Relaxed structures: GaAlNP

In GaAlNP, one P atom in 9 (site 2 of 3) was replaced by S, Sb or Te. All runs used one cell of 36 atoms, in which the atoms and the lattice relaxed.

GaAlNP (Cm), relaxed in r2SCAN:
{"group": "Cm", "cell": {"a": 13.11, "b": 3.496, "c": 8.234, "beta": 105.28}, "sites": [["Al", "2a", 0.0987, 0, 0.1994], ["Al", "2a", 0.2639, 0.5, 0.5819], ["Al", "2a", 0.4592, 0, 0.9083], ["Ga", "2a", 0.0707, 0, 0.589], ["Ga", "2a", 0.195, 0.5, 0.9338], ["Ga", "2a", 0.4124, 0, 0.2985], ["N", "2a", 0.0007, 0, 0.34], ["N", "2a", 0.0874, 0.5, 0.0753], ["N", "2a", 0.1489, 0.5, 0.6776], ["P", "2a", 0.2615, 0, 0.4015], ["P", "2a", 0.3114, 0, 0.0144], ["P", "2a", 0.4402, 0.5, 0.7302]]}

GaAlNP (Cm), relaxed in PBEsol:
{"group": "Cm", "cell": {"a": 13.125, "b": 3.485, "c": 8.211, "beta": 105.24}, "sites": [["Al", "2a", 0.0991, 0, 0.1985], ["Al", "2a", 0.2639, 0.5, 0.5836], ["Al", "2a", 0.4586, 0, 0.9084], ["Ga", "2a", 0.0714, 0, 0.5883], ["Ga", "2a", 0.1938, 0.5, 0.9338], ["Ga", "2a", 0.4134, 0, 0.2994], ["N", "2a", 0.0011, 0, 0.3398], ["N", "2a", 0.0875, 0.5, 0.0753], ["N", "2a", 0.1482, 0.5, 0.6784], ["P", "2a", 0.2619, 0, 0.4011], ["P", "2a", 0.3108, 0, 0.015], ["P", "2a", 0.4403, 0.5, 0.7284]]}

GaAlNP (Cm), relaxed in r2SCAN+D3(BJ)-ATM:
{"group": "Cm", "cell": {"a": 13.076, "b": 3.484, "c": 8.207, "beta": 105.3}, "sites": [["Al", "2a", 0.0988, 0, 0.1993], ["Al", "2a", 0.264, 0.5, 0.5821], ["Al", "2a", 0.459, 0, 0.9084], ["Ga", "2a", 0.0709, 0, 0.5889], ["Ga", "2a", 0.1947, 0.5, 0.9339], ["Ga", "2a", 0.4125, 0, 0.2986], ["N", "2a", 0.0007, 0, 0.3399], ["N", "2a", 0.0874, 0.5, 0.0755], ["N", "2a", 0.1489, 0.5, 0.6777], ["P", "2a", 0.2616, 0, 0.4014], ["P", "2a", 0.3112, 0, 0.0145], ["P", "2a", 0.4403, 0.5, 0.7299]]}

GaAlNP (Cm), relaxed in r2SCANh+SOC:
{"group": "Cm", "cell": {"a": 13.088, "b": 3.487, "c": 8.216, "beta": 105.27}, "sites": [["Al", "2a", 0.0987, 0, 0.1995], ["Al", "2a", 0.2638, 0.5, 0.5822], ["Al", "2a", 0.4592, 0, 0.9084], ["Ga", "2a", 0.0708, 0, 0.5889], ["Ga", "2a", 0.1947, 0.5, 0.9337], ["Ga", "2a", 0.4127, 0, 0.2986], ["N", "2a", 0.0007, 0, 0.3402], ["N", "2a", 0.0874, 0.5, 0.075], ["N", "2a", 0.1488, 0.5, 0.6776], ["P", "2a", 0.2616, 0, 0.4015], ["P", "2a", 0.3113, 0, 0.0145], ["P", "2a", 0.4402, 0.5, 0.73]]}

S substituting for P (site 2 of 3) in GaAlNP (Cm), 1 in 9, relaxed in r2SCAN:
36
Lattice="-2.1864 0 7.9287 -6.5652 -5.255 -0.0289 6.5652 -5.255 0.0289" pbc="T T T"
P 4.053 -6.995 0.132
P -2.512 -5.255 0.114
P 4.053 -3.515 0.132
N 0.977 -8.779 0.581
N 0.986 -5.255 0.596
N 0.977 -1.731 0.581
Al 0.857 -7 1.593
Al -5.71 -5.255 1.569
Al 0.857 -3.51 1.593
Ga -1.777 -8.748 2.366
Ga -1.786 -5.255 2.371
Ga -1.777 -1.762 2.366
N -0.728 -7.005 2.695
N -7.307 -5.255 2.685
N -0.728 -3.505 2.695
P 2.57 -7.017 3.206
P -4.014 -5.255 3.177
P 2.57 -3.493 3.206
Al -4.393 -7.005 4.609
Ga -6.804 -5.255 4.599
Al 2.158 -5.255 4.591
Al -4.393 -3.505 4.609
Ga -0.35 -7.006 4.665
Ga -0.35 -3.504 4.665
N 0.444 -8.772 5.391
N 0.476 -5.255 5.386
N 0.444 -1.738 5.391
P -2.39 -7.013 5.773
S 4.167 -5.255 5.823
P -2.39 -3.497 5.773
Al -2.54 -8.734 7.21
Al -2.531 -5.255 7.206
Al -2.54 -1.776 7.21
Ga -6.036 -7.003 7.392
Ga 0.509 -5.255 7.411
Ga -6.036 -3.507 7.392

S substituting for P (site 2 of 3) in GaAlNP (Cm), 1 in 9, relaxed in PBEsol:
36
Lattice="-2.1842 0 7.9027 -6.5682 -5.2395 -0.0315 6.5682 -5.2395 0.0315" pbc="T T T"
P 4.047 -6.973 0.136
P -2.52 -5.239 0.117
P 4.047 -3.506 0.136
N 0.978 -8.753 0.583
N 0.988 -5.239 0.597
N 0.978 -1.726 0.583
Al 0.862 -6.981 1.578
Al -5.708 -5.239 1.557
Al 0.862 -3.498 1.578
Ga -1.771 -8.72 2.36
Ga -1.779 -5.239 2.367
Ga -1.771 -1.759 2.36
N -0.725 -6.984 2.682
N -7.31 -5.239 2.672
N -0.725 -3.495 2.682
P 2.578 -6.999 3.193
P -4.009 -5.239 3.163
P 2.578 -3.48 3.193
Al -4.396 -6.984 4.606
Ga -0.336 -6.984 4.646
Ga -6.805 -5.239 4.582
Al 2.167 -5.239 4.588
Al -4.396 -3.495 4.606
Ga -0.336 -3.495 4.646
N 0.435 -8.745 5.381
N 0.473 -5.239 5.373
N 0.435 -1.734 5.381
P -2.379 -6.99 5.741
P -2.379 -3.489 5.741
S 4.181 -5.239 5.797
Al -2.546 -8.705 7.186
Al -2.537 -5.239 7.185
Al -2.546 -1.774 7.186
Ga -6.048 -6.983 7.369
Ga 0.498 -5.239 7.387
Ga -6.048 -3.496 7.369

S substituting for P (site 2 of 3) in GaAlNP (Cm), 1 in 9, relaxed in r2SCAN+D3(BJ)-ATM:
36
Lattice="-2.1806 0 7.9016 -6.5483 -5.2377 -0.0289 6.5483 -5.2377 0.0289" pbc="T T T"
P 4.041 -6.971 0.131
P -2.507 -5.238 0.114
P 4.041 -3.504 0.131
N 0.975 -8.75 0.58
N 0.983 -5.238 0.596
N 0.975 -1.725 0.58
Al 0.856 -6.978 1.586
Al -5.695 -5.238 1.563
Al 0.856 -3.498 1.586
Ga -1.772 -8.718 2.358
Ga -1.78 -5.238 2.364
Ga -1.772 -1.757 2.358
N -0.726 -6.982 2.684
N -7.289 -5.238 2.675
N -0.726 -3.494 2.684
P 2.565 -6.994 3.194
P -4.003 -5.238 3.165
P 2.565 -3.481 3.194
Al -4.382 -6.982 4.596
Ga -0.346 -6.982 4.649
Ga -6.787 -5.238 4.584
Al 2.155 -5.238 4.578
Al -4.382 -3.493 4.596
Ga -0.346 -3.493 4.649
N 0.441 -8.743 5.374
N 0.474 -5.238 5.368
N 0.441 -1.733 5.374
P -2.381 -6.989 5.751
S 4.159 -5.238 5.8
P -2.381 -3.486 5.751
Al -2.536 -8.705 7.185
Al -2.527 -5.238 7.182
Al -2.536 -1.771 7.185
Ga -6.024 -6.98 7.368
Ga 0.504 -5.238 7.387
Ga -6.024 -3.495 7.368

Sb substituting for P (site 2 of 3) in GaAlNP (Cm), 1 in 9, relaxed in r2SCAN:
36
Lattice="-2.2071 0 8.0036 -6.6095 -5.2794 -0.0242 6.6095 -5.2794 0.0242" pbc="T T T"
P 4.059 -7.049 0.146
P -2.535 -5.279 0.109
P 4.059 -3.51 0.146
N 1.01 -8.766 0.64
N 0.985 -5.279 0.608
N 1.01 -1.793 0.64
Al -5.726 -5.279 1.548
Al 0.869 -7.032 1.618
Al 0.869 -3.527 1.618
Ga -1.81 -8.816 2.381
Ga -1.825 -5.279 2.388
Ga -1.81 -1.742 2.381
N -7.318 -5.279 2.64
N -0.747 -7.043 2.728
N -0.747 -3.516 2.728
P 2.569 -7.039 3.201
P -4.053 -5.279 3.219
P 2.569 -3.52 3.201
Al -4.377 -7.073 4.643
Ga -6.799 -5.279 4.6
Al 2.046 -5.279 4.565
Al -4.377 -3.486 4.643
Ga -0.392 -7.06 4.723
Ga -0.392 -3.499 4.723
N 0.521 -8.764 5.424
N 0.399 -5.279 5.42
N 0.521 -1.794 5.424
Sb 4.217 -5.279 5.812
P -2.409 -7.025 5.858
P -2.409 -3.533 5.858
Al -2.546 -5.279 7.279
Al -2.563 -8.688 7.381
Al -2.563 -1.87 7.381
Ga -6.098 -7.041 7.452
Ga 0.518 -5.279 7.468
Ga -6.098 -3.517 7.452

Sb substituting for P (site 2 of 3) in GaAlNP (Cm), 1 in 9, relaxed in PBEsol:
36
Lattice="-2.2043 0 7.9731 -6.6111 -5.2677 -0.0269 6.6111 -5.2677 0.0269" pbc="T T T"
P -2.546 -5.268 0.111
P 4.046 -7.033 0.151
P 4.046 -3.502 0.151
N 1.011 -8.748 0.64
N 0.986 -5.268 0.61
N 1.011 -1.788 0.64
Al -5.719 -5.268 1.526
Al 0.877 -7.014 1.605
Al 0.877 -3.521 1.605
Ga -1.797 -8.798 2.378
Ga -1.817 -5.268 2.384
Ga -1.797 -1.737 2.378
N -7.314 -5.268 2.623
N -0.743 -7.027 2.715
N -0.743 -3.508 2.715
P 2.581 -7.021 3.187
P -4.051 -5.268 3.205
P 2.581 -3.514 3.187
Al -4.375 -7.062 4.636
Ga -6.777 -5.268 4.573
Al 2.043 -5.268 4.56
Al -4.375 -3.474 4.636
Ga -0.382 -7.045 4.701
Ga -0.382 -3.49 4.701
N 0.515 -8.745 5.409
N 0.387 -5.268 5.407
N 0.515 -1.79 5.409
P -2.4 -7.01 5.829
Sb 4.231 -5.268 5.777
P -2.4 -3.525 5.829
Al -2.553 -5.268 7.253
Al -2.573 -8.671 7.355
Ga -6.114 -7.024 7.421
Ga 0.507 -5.268 7.441
Ga -6.114 -3.511 7.421
Al -2.573 -1.864 7.355

Sb substituting for P (site 2 of 3) in GaAlNP (Cm), 1 in 9, relaxed in r2SCAN+D3(BJ)-ATM:
36
Lattice="-2.2016 0 7.9757 -6.5917 -5.2619 -0.0238 6.5917 -5.2619 0.0238" pbc="T T T"
P 4.045 -7.025 0.146
P -2.531 -5.262 0.11
P 4.045 -3.499 0.146
N 1.007 -8.738 0.639
N 0.981 -5.262 0.607
N 1.007 -1.786 0.639
Al -5.709 -5.262 1.54
Al 0.868 -7.008 1.611
Al 0.868 -3.516 1.611
Ga -1.803 -8.788 2.375
Ga -1.819 -5.262 2.382
Ga -1.803 -1.736 2.375
N -7.298 -5.262 2.629
N -0.745 -7.019 2.718
N -0.745 -3.505 2.718
P 2.564 -7.015 3.188
P -4.041 -5.262 3.207
P 2.564 -3.508 3.188
Al -4.364 -7.051 4.629
Ga -6.775 -5.262 4.583
Al 2.04 -5.262 4.551
Al -4.364 -3.473 4.629
Ga -0.39 -7.037 4.706
Ga -0.39 -3.487 4.706
N 0.519 -8.735 5.406
N 0.395 -5.262 5.402
N 0.519 -1.789 5.406
P -2.401 -7.003 5.837
Sb 4.208 -5.262 5.788
P -2.401 -3.521 5.837
Al -2.544 -5.262 7.254
Al -2.561 -8.661 7.356
Ga -6.086 -7.018 7.427
Ga 0.512 -5.262 7.442
Ga -6.086 -3.506 7.427
Al -2.561 -1.863 7.356

Sb substituting for P (site 2 of 3) in GaAlNP (Cm), 1 in 9, relaxed in r2SCANh+SOC:
36
Lattice="-2.2048 0 7.9763 -6.5913 -5.2763 -0.021 6.5913 -5.2763 0.021" pbc="T T T"
P 4.046 -7.044 0.141
P -2.533 -5.276 0.109
P 4.046 -3.508 0.141
N 1.006 -8.759 0.637
N 0.984 -5.276 0.608
N 1.006 -1.794 0.637
Al -5.714 -5.276 1.54
Al 0.866 -7.028 1.611
Al 0.866 -3.525 1.611
Ga -1.807 -8.811 2.372
Ga -1.822 -5.276 2.379
Ga -1.807 -1.742 2.372
N -7.302 -5.276 2.633
N -0.749 -7.038 2.719
N -0.749 -3.515 2.719
P 2.562 -7.035 3.191
P -4.045 -5.276 3.208
P 2.562 -3.518 3.191
Al -4.365 -7.068 4.631
Ga -6.785 -5.276 4.589
Al 2.046 -5.276 4.553
Al -4.365 -3.485 4.631
Ga -0.392 -7.055 4.708
Ga -0.392 -3.498 4.708
N 0.516 -8.759 5.403
N 0.398 -5.276 5.4
N 0.516 -1.793 5.403
P -2.401 -7.013 5.842
Sb 4.209 -5.276 5.799
P -2.401 -3.54 5.842
Al -2.559 -8.68 7.348
Al -2.543 -5.276 7.257
Al -2.559 -1.872 7.348
Ga -6.089 -7.038 7.43
Ga 0.511 -5.276 7.442
Ga -6.089 -3.514 7.43

Te substituting for P (site 2 of 3) in GaAlNP (Cm), 1 in 9, relaxed in r2SCAN:
36
Lattice="-2.1965 0 7.9961 -6.6175 -5.2969 -0.0352 6.6175 -5.2969 0.0352" pbc="T T T"
P -2.546 -5.297 0.117
P 4.056 -7.06 0.155
P 4.056 -3.534 0.155
N 1.003 -8.815 0.62
N 0.99 -5.297 0.608
N 1.003 -1.779 0.62
Al 0.867 -7.054 1.622
Al -5.729 -5.297 1.552
Al 0.867 -3.54 1.622
Ga -1.783 -8.837 2.382
Ga -1.804 -5.297 2.393
Ga -1.783 -1.756 2.382
N -7.328 -5.297 2.645
N -0.738 -7.068 2.726
N -0.738 -3.525 2.726
P 2.588 -7.073 3.206
P -4.057 -5.297 3.222
P 2.588 -3.521 3.206
Ga -6.681 -5.297 4.545
Al 2.016 -5.297 4.515
Al -4.392 -7.098 4.642
Al -4.392 -3.496 4.642
Ga -0.378 -7.084 4.715
Ga -0.378 -3.51 4.715
N 0.505 -8.804 5.431
N 0.411 -5.297 5.424
N 0.505 -1.79 5.431
P -2.41 -7.043 5.843
Te 4.233 -5.297 5.807
P -2.41 -3.55 5.843
Al -2.55 -5.297 7.285
Al -2.574 -8.675 7.383
Ga -6.08 -7.062 7.444
Ga -6.08 -3.531 7.444
Al -2.574 -1.919 7.383
Ga 0.519 -5.297 7.463

Te substituting for P (site 2 of 3) in GaAlNP (Cm), 1 in 9, relaxed in PBEsol:
36
Lattice="-2.1953 0 7.9678 -6.6192 -5.2793 -0.0365 6.6192 -5.2793 0.0365" pbc="T T T"
P -2.555 -5.279 0.121
P 4.046 -7.036 0.16
P 4.046 -3.523 0.16
N 1.005 -8.788 0.621
N 0.993 -5.279 0.61
N 1.005 -1.771 0.621
Al -5.721 -5.279 1.536
Al 0.873 -7.03 1.607
Al 0.873 -3.529 1.607
Ga -1.774 -8.809 2.377
Ga -1.799 -5.279 2.389
Ga -1.774 -1.749 2.377
N -7.324 -5.279 2.632
N -0.736 -7.044 2.713
N -0.736 -3.514 2.713
P 2.598 -7.051 3.189
P -4.053 -5.279 3.212
P 2.598 -3.507 3.189
Ga -6.671 -5.279 4.525
Al 2.016 -5.279 4.504
Al -4.39 -7.078 4.638
Al -4.39 -3.48 4.638
Ga -0.369 -7.061 4.693
Ga -0.369 -3.497 4.693
N 0.497 -8.776 5.417
N 0.401 -5.279 5.409
N 0.497 -1.782 5.417
P -2.399 -7.018 5.814
Te 4.242 -5.279 5.775
P -2.399 -3.54 5.814
Al -2.557 -5.279 7.266
Al -2.585 -8.644 7.361
Ga -6.095 -7.037 7.417
Ga 0.507 -5.279 7.434
Ga -6.095 -3.521 7.417
Al -2.585 -1.914 7.361

Te substituting for P (site 2 of 3) in GaAlNP (Cm), 1 in 9, relaxed in r2SCAN+D3(BJ)-ATM:
36
Lattice="-2.1912 0 7.9684 -6.6001 -5.2782 -0.0347 6.6001 -5.2782 0.0347" pbc="T T T"
P -2.541 -5.278 0.118
P 4.044 -7.034 0.155
P 4.044 -3.522 0.155
N 1.001 -8.784 0.619
N 0.987 -5.278 0.607
N 1.001 -1.773 0.619
Al -5.712 -5.278 1.545
Al 0.865 -7.029 1.615
Al 0.865 -3.528 1.615
Ga -1.777 -8.806 2.374
Ga -1.799 -5.278 2.387
Ga -1.777 -1.75 2.374
N -7.309 -5.278 2.635
N -0.736 -7.043 2.716
N -0.736 -3.513 2.716
P 2.583 -7.049 3.192
P -4.046 -5.278 3.211
P 2.583 -3.508 3.192
Ga -6.659 -5.278 4.528
Al 2.013 -5.278 4.5
Al -4.38 -7.073 4.628
Al -4.38 -3.483 4.628
Ga -0.375 -7.058 4.698
Ga -0.375 -3.498 4.698
N 0.502 -8.772 5.414
N 0.409 -5.278 5.406
N 0.502 -1.784 5.414
P -2.402 -7.018 5.82
Te 4.226 -5.278 5.784
P -2.402 -3.539 5.82
Al -2.547 -5.278 7.262
Al -2.571 -8.644 7.358
Ga -6.069 -7.038 7.419
Ga 0.514 -5.278 7.437
Ga -6.069 -3.519 7.419
Al -2.571 -1.913 7.358
